Relaxed structures: MnFe2Pt3Ni6

In MnFe2Pt3Ni6, every Pt atom was replaced by Co or Pd. Each began in the structure of MnFe2Pt3Ni6, and the atoms and the lattice relaxed within its symmetry.

MnFe2Pt3Ni6 (Pmm2), spin-polarized, relaxed in r2SCAN:
{"group": "Pmm2", "cell": {"a": 3.674, "b": 3.675, "c": 10.98}, "sites": [["Fe", "1a", 0, 0, 0.6668], ["Fe", "1a", 0, 0, 0.9999], ["Mn", "1a", 0, 0, 0.3333], ["Ni", "1b", 0, 0.5, 0.5052], ["Ni", "1b", 0, 0.5, 0.8333], ["Ni", "1c", 0.5, 0, 0.1615], ["Ni", "1d", 0.5, 0.5, 0.3333], ["Ni", "1d", 0.5, 0.5, 0.6684], ["Ni", "1d", 0.5, 0.5, 0.9984], ["Pt", "1b", 0, 0.5, 0.1633], ["Pt", "1c", 0.5, 0, 0.5033], ["Pt", "1c", 0.5, 0, 0.8335]]}

MnFe2Pd3Ni6 (Pmm2), spin-polarized, relaxed in r2SCAN:
{"group": "Pmm2", "cell": {"a": 3.652, "b": 3.66, "c": 10.965}, "sites": [["Fe", "1a", 0, 0, 0.0002], ["Fe", "1a", 0, 0, 0.3332], ["Mn", "1a", 0, 0, 0.6666], ["Ni", "1b", 0, 0.5, 0.8389], ["Ni", "1c", 0.5, 0, 0.1663], ["Ni", "1c", 0.5, 0, 0.4948], ["Ni", "1d", 0.5, 0.5, 0.0018], ["Ni", "1d", 0.5, 0.5, 0.3314], ["Ni", "1d", 0.5, 0.5, 0.6668], ["Pd", "1b", 0, 0.5, 0.1668], ["Pd", "1b", 0, 0.5, 0.4966], ["Pd", "1c", 0.5, 0, 0.8366]]}

MnFe2Co3Ni6 (Pmm2), held on the lattice of MnFe2Pt3Ni6, spin-polarized, relaxed in PBEsol:
{"group": "Pmm2", "cell": {"a": 3.633, "b": 3.637, "c": 10.925}, "sites": [["Co", "1b", 0, 0.5, 0.1653], ["Co", "1b", 0, 0.5, 0.4944], ["Co", "1c", 0.5, 0, 0.8399], ["Fe", "1a", 0, 0, 0.0006], ["Fe", "1a", 0, 0, 0.3328], ["Mn", "1a", 0, 0, 0.6669], ["Ni", "1b", 0, 0.5, 0.8376], ["Ni", "1c", 0.5, 0, 0.1674], ["Ni", "1c", 0.5, 0, 0.4951], ["Ni", "1d", 0.5, 0.5, 0.0024], ["Ni", "1d", 0.5, 0.5, 0.3307], ["Ni", "1d", 0.5, 0.5, 0.6668]]}
